NbB12 (Fm-3m)

This crystal was derived from HfB12 (Fm-3m) by replacing Hf by Nb.

r2SCAN: meta-GGA DFT (VASP), gave the structure
PBEsol: plane-wave DFT (GPAW), relaxed for itself
PET-OMat-S: machine-learned potential, relaxed for itself

Computing times, on virtual CPUs of a shared Intel Xeon server
Method | k-points | One run
r2SCAN (VASP) | 8×8×8 | not given
PBEsol (GPAW) | 8×8×8 | 1.7 min on 2 CPUs
LAK (VASP) | 8×8×8 | not given
HSE06 (VASP) | 8×8×8 | not given
PET-OMat-S | n/a | under 1 s on 1 CPU
PBEsol+DMFT (w2dynamics) | 14×14×14 | not given
One run is the wall time to compute the 13-atom cell from scratch, at fixed geometry with those k-points, plus any analysis of its bands, orbitals and charges, which differs between methods. HSE06 (VASP) takes its exact exchange from every second k-point along each axis. DMFT's k-points and times are for primitive cells, which can have fewer atoms, and one run covers its bands and all the iterations of its loop.

A machine-learned potential finds that this structure, once disturbed, distorts and gains at least 8 meV per atom. The density of states is a broadened average over interpolated bands, and can be 20% or more from the value at the Fermi level itself.

The crystal is cubic (Fm-3m). Its primitive cell in fractional coordinates:
a, b, c = 5.191, 5.191, 5.191 Å; α, β, γ = 60°, 60°, 60°
B 0.8399 0.5 0.5
B 0.1601 0.5 0.5
B 0.8399 0.5 0.1601
B 0.1601 0.5 0.8399
B 0.5 0.8399 0.1601
B 0.5 0.1601 0.8399
B 0.5 0.8399 0.5
B 0.5 0.1601 0.5
B 0.1601 0.8399 0.5
B 0.8399 0.1601 0.5
B 0.5 0.5 0.8399
B 0.5 0.5 0.1601
Nb 0 0 0

Formation energy (eV/atom): r2SCAN gives −0.032, PBEsol gives −0.040, PET-OMat-S gives −0.028
Volume per atom (Å³): r2SCAN gives 7.61, PBEsol gives 7.53, PET-OMat-S gives 7.65
Bulk modulus (GPa): r2SCAN gives 243, PBEsol gives 245, PET-OMat-S gives 234
Density of states within 0.4 eV of E_F (states/eV per atom): r2SCAN gives 0.14, PBEsol gives 0.14

It has no band gap in r2SCAN, and the states at the Fermi level are mainly Nb d and B p. It has none in HSE06 either. Dynamical mean-field theory (PBEsol+DMFT in w2dynamics; U = 3 eV and J = 0.48 eV on Nb d) describes the paramagnet at 600 K. Such results depend on U and J. The paramagnet is a Fermi liquid. It has a mass enhancement of 1.1 and no large unscreened d moment.

At 0 K, PBEsol finds no imaginary vibration at the zone centre, though PET-OMat-S finds it unstable, with imaginary vibration at the zone centre (down to 111i cm⁻¹).